WCu5 (Cmmm)

This crystal was modelled from WIr5 (Cmmm) by replacing Ir by Cu.

Method
The geometry is from r2SCAN (our DFT code, 500 eV cutoff) under symmetry constraints. Values from PBEsol (our DFT code) follow a separate relaxation.

Computing times, on virtual CPUs of a shared AMD EPYC server
Method | k-points | One run
r2SCAN (our DFT code) | 10×10×9 | 62 s on 1 CPU
PBEsol (our DFT code) | 10×10×9 | 39 s on 1 CPU
r2SCAN+SOC (our DFT code) | 10×10×9 | 1.7 min on 2 CPUs
One run is the wall time to compute the 6-atom cell from scratch, at fixed geometry with those k-points, plus any analysis of its bands, orbitals and charges, which differs between methods.

A machine-learned potential finds that this structure, once disturbed, distorts and gains at least 50 meV per atom. The density of states is a broadened average over interpolated bands, and can be 20% or more from the value at the Fermi level itself.

Structure
The crystal is orthorhombic (Cmmm). Its primitive cell in JSON:
{"lattice_angstrom": [[1.9192, -5.3418, 0.0], [1.9192, 5.3418, 0.0], [0.0, 0.0, 3.601]], "species": ["W", "Cu", "Cu", "Cu", "Cu", "Cu"], "fractional": [[0.0, 0.0, 0.0], [0.5, 0.5, 0.5], [0.6681, 0.3319, 0.0], [0.3319, 0.6681, 0.0], [0.8285, 0.1715, 0.5], [0.1715, 0.8285, 0.5]]}

Properties
Formation energy (eV/atom): r2SCAN gives 0.342, PBEsol gives 0.316
Volume per atom (Å³): r2SCAN gives 12.31, PBEsol gives 12.17
Bulk modulus (GPa): PBEsol gives 193
Density of states at E_F (states/eV per atom): r2SCAN gives 0.63, PBEsol gives 0.68
Shear modulus (GPa): PBEsol gives 57
Debye temperature from elasticity (K): PBEsol gives 327

It has no band gap in r2SCAN, and the states at the Fermi level are mainly W d and Cu d. Local-orbital LDA in the program SIESTA has no result, as it relaxes the crystal to another structure. The hybrid HSE06 in our DFT code has no result, as its relaxation didn't settle in 14 steps.

Stability
At 0 K, r2SCAN finds no imaginary vibration at the zone centre. In r2SCAN it is unstable against its elements.